Crystal record: Pb3Be3S2Se4 (Cm)

This crystal was built from Cd3Zn3S2Se4 (Cm; itself made from CdSe by substitution) by replacing Cd by Pb, then replacing Zn by Be.

Method
Structure relaxed by r2SCAN in the program VASP. Also run on that structure: the hybrid HSE06 (VASP) and mBJ (VASP). Relaxed separately: PBEsol (VASP).

Computing times, on virtual CPUs of a shared Intel Xeon server
Method | k-points | One run
r2SCAN (VASP) | 6×6×2 | not given
r2SCAN (GPAW) | 6×6×2 | 19 min on 8 CPUs
PBEsol (VASP) | 6×6×2 | not given
rMS-RPBEl (VASP) | 6×6×2 | not given
mBJ (VASP) | 6×6×2 | not given
r2SCANh (VASP) | 3×3×1 | not given
HSE06 (VASP) | 3×3×1 | not given
One run is the wall time to compute the 12-atom cell from scratch, at fixed geometry with those k-points, plus any analysis of its bands, orbitals and charges, which differs between methods.

Spin-orbit coupling is left out of the properties listed below, though the crystal holds Pb. The formation energy's elemental references include the S8 molecule.

Structure
The crystal is monoclinic (Cm). Its primitive cell in extended XYZ format, in Å:
12
Lattice="0 -3.8397 0 -7.5365 1.9199 -1.0572 1.2468 0 -10.2566" pbc="T T T"
S -1.387 0 -4.601
S -0.244 -1.92 -7.999
Be -6.317 0 -10.617
Be -5.602 0 -3.344
Be -1.387 0 -2.486
Se -5.199 -1.92 -10.26
Se -3.636 0 -1.954
Se -0.375 -1.92 -1.614
Se -5.312 -1.92 -4.436
Pb -2.416 -1.92 -10.213
Pb -6.53 -1.92 -7.617
Pb -2.817 -1.92 -5.82

Properties
Band gap (eV): r2SCAN gives 1.26, HSE06 gives 1.59, PBEsol gives 0.87, mBJ gives 1.63
Formation energy (eV/atom): r2SCAN gives −0.640, PBEsol gives −0.501
Volume per atom (Å³): r2SCAN gives 25.16, PBEsol gives 24.26
Harmonic-mean electron mass (m_e): r2SCAN gives 1.134, mBJ gives 1.342
Harmonic-mean hole mass (m_e): r2SCAN gives 0.61, mBJ gives 0.67

In r2SCAN the gap is indirect; the conduction edge is mainly Pb p and S p. The machine-learned potential SevenNet-l3i5 has no result, as it relaxes the crystal to another structure.